Relaxed structures: GaAlAs2

In GaAlAs2, every As atom was replaced by P or Sb. Each began in the structure of GaAlAs2, and the atoms and the lattice relaxed within its symmetry.

GaAlP2 (P-4m2), held on the lattice of GaAlAs2, relaxed in PBEsol (VASP):
{"group": "P-4m2", "cell": {"a": 4.013, "c": 5.667}, "sites": [["Al", "1a", 0, 0, 0], ["Ga", "1c", 0.5, 0.5, 0.5], ["P", "2g", 0, 0.5, 0.2497]]}
